Computed properties of Ge4Sn2S3Se3 (Cm)

This crystal was built from Pb4Sn2S3Se3 (Cm; itself made from PbS by substitution) by replacing Pb by Ge.

We optimised the atoms and lattice with plane-wave PBEsol, keeping the symmetry. For comparison we relaxed it with the machine-learned potential MACE-MPA-0.

Computing times, on virtual CPUs of a shared AMD EPYC server
Method | k-points | One run
PBEsol | 9×6×9 | 2.9 min on 2 CPUs
MACE-MPA-0 | n/a | under 1 s on 1 CPU
One run is the wall time to compute the 12-atom cell from scratch, at fixed geometry with those k-points, plus any analysis of its bands, orbitals and charges, which differs between methods.

The formation energy's elemental references include the S8 molecule.

The crystal is monoclinic (Cm). Its primitive cell in POSCAR format:
Ge4Sn2S3Se3
1.0
0 -3.9575 0
-7.1254 0 -0.0652
3.5346 1.9788 -9.4545
S Se Sn Ge
3 3 2 4
Direct
0.4171 0.7222 0.8343
0.5767 0.1949 0.1534
0.2534 0.2555 0.5068
0.0863 0.7688 0.1726
0.7511 0.7272 0.5021
0.9273 0.2679 0.8546
0.334 0.0248 0.668
0.1618 0.4854 0.3237
0.0008 0.9968 0.0017
0.6619 0.0184 0.3238
0.4957 0.535 0.9913
0.8339 0.5031 0.6677

The polar vibrations of monochalcogenides of Ge, Sn or Pb are sensitive to the pseudopotential, the basis and, with a narrow gap or none, the k-mesh. Under one functional, two programs can differ on them by tens of cm⁻¹, and even on whether the cell is stable, so a difference between methods needn't come from the functional. At 0 K, PBEsol finds it unstable, with imaginary vibration at the zone centre (down to 62i cm⁻¹).

Property | PBEsol | MACE-MPA-0
Formation energy (eV/atom) | −0.307 | −0.281
Volume per atom (Å³) | 22.29 | 24.26
Bulk modulus (GPa) | n/a | 24
Highest TO phonon at Γ (cm⁻¹) | 268 | 255

It has no band gap in PBEsol. The hybrid HSE06 in a DFT program has no result, as its relaxation didn't settle in 14 steps. The hybrid r2SCANh+SOC in a DFT program has no result, as it relaxes the crystal to another structure.